Relaxed structures: MoSn3S6Se2

Hydrostatic pressure was applied to MoSn3S6Se2. The atoms and the lattice relaxed at each pressure.

MoSn3S6Se2 (C2/m), relaxed in PBEsol (VASP):
{"group": "C2/m", "cell": {"a": 12.644, "b": 7.47, "c": 7.231, "beta": 124.77}, "sites": [["Mo", "2a", 0, 0, 0], ["S", "4i", 0.25, 0, 0.7483], ["S", "8j", 0.001, 0.2303, 0.7686], ["Se", "4i", 0.2451, 0, 0.2662], ["Sn", "2c", 0, 0, 0.5], ["Sn", "4e", 0.25, 0.25, 0]]}

MoSn3S6Se2 (C2/m), at 1 GPa, relaxed in r2SCAN (VASP):
{"group": "C2/m", "cell": {"a": 12.68, "b": 7.466, "c": 7.268, "beta": 124.97}, "sites": [["Mo", "2a", 0, 0, 0], ["S", "4i", 0.249, 0, 0.7505], ["S", "8j", 0.0017, 0.2306, 0.7672], ["Se", "4i", 0.2468, 0, 0.2643], ["Sn", "2c", 0, 0, 0.5], ["Sn", "4e", 0.25, 0.25, 0]]}

MoSn3S6Se2 (C2/m), at 1 GPa, relaxed in PBEsol (VASP):
{"group": "C2/m", "cell": {"a": 12.544, "b": 7.39, "c": 7.184, "beta": 124.92}, "sites": [["Mo", "2a", 0, 0, 0], ["S", "4i", 0.2481, 0.5, 0.2443], ["S", "8j", 0.0004, 0.2333, 0.7675], ["Se", "4i", 0.247, 0, 0.2236], ["Sn", "2c", 0, 0, 0.5], ["Sn", "4f", 0.25, 0.25, 0.5]]}

MoSn3S6Se2 (C2/m), at 2 GPa, relaxed in r2SCAN (VASP):
{"group": "C2/m", "cell": {"a": 12.584, "b": 7.404, "c": 7.228, "beta": 124.99}, "sites": [["Mo", "2a", 0, 0, 0], ["S", "4i", 0.2496, 0.5, 0.2496], ["S", "8j", 0.0007, 0.2328, 0.2355], ["Se", "4i", 0.2482, 0, 0.229], ["Sn", "2c", 0, 0, 0.5], ["Sn", "4f", 0.25, 0.25, 0.5]]}

MoSn3S6Se2 (C2/m), at 2 GPa, relaxed in PBEsol (VASP):
{"group": "C2/m", "cell": {"a": 12.438, "b": 7.32, "c": 7.142, "beta": 124.95}, "sites": [["Mo", "2a", 0, 0, 0], ["S", "4i", 0.2464, 0.5, 0.2407], ["S", "8j", 0.0017, 0.2359, 0.7684], ["Se", "4i", 0.2488, 0, 0.2231], ["Sn", "2c", 0, 0, 0.5], ["Sn", "4f", 0.25, 0.25, 0.5]]}

MoSn3S6Se2 (C2/m), at 3 GPa, relaxed in r2SCAN (VASP):
{"group": "C2/m", "cell": {"a": 12.498, "b": 7.347, "c": 7.19, "beta": 125.0}, "sites": [["Mo", "2a", 0, 0, 0], ["S", "4i", 0.2484, 0.5, 0.247], ["S", "8j", 0.0003, 0.2349, 0.765], ["Se", "4i", 0.2495, 0, 0.2286], ["Sn", "2c", 0, 0, 0.5], ["Sn", "4f", 0.25, 0.25, 0.5]]}

MoSn3S6Se2 (C2/m), at 3 GPa, relaxed in PBEsol (VASP):
{"group": "C2/m", "cell": {"a": 12.346, "b": 7.258, "c": 7.103, "beta": 124.99}, "sites": [["Mo", "2a", 0, 0, 0], ["S", "4i", 0.245, 0.5, 0.2375], ["S", "8j", 0.0028, 0.2384, 0.7692], ["Se", "4i", 0.2497, 0.5, 0.7773], ["Sn", "2c", 0, 0, 0.5], ["Sn", "4f", 0.25, 0.25, 0.5]]}
